Relaxed structures from a DFT study of 3C-SiC (F-43m) with Ga on 6.25% of the C sites (3.0×10²¹ cm⁻³); periodic array of neutral dopants, at the undoped r2SCAN lattice

They can include metastable forms, forms that only their symmetry keeps from distorting, and reference structures, such as a clean host or a free molecule. Many lattices were held, and may come from another functional.

A doped cell (GaSi16C15, net moment 0.4 μB), relaxed in r2SCAN on the undoped crystal's lattice:
{"group": "I-43m", "cell": {"a": 8.713}, "sites": [["C", "6b", 0, 0, 0.5], ["C", "24g", 0.0002, 0.2556, 0.2556], ["Ga", "2a", 0, 0, 0], ["Si", "8c", 0.1431, 0.1431, 0.8569], ["Si", "24g", 0.1224, 0.1224, 0.3752]]}
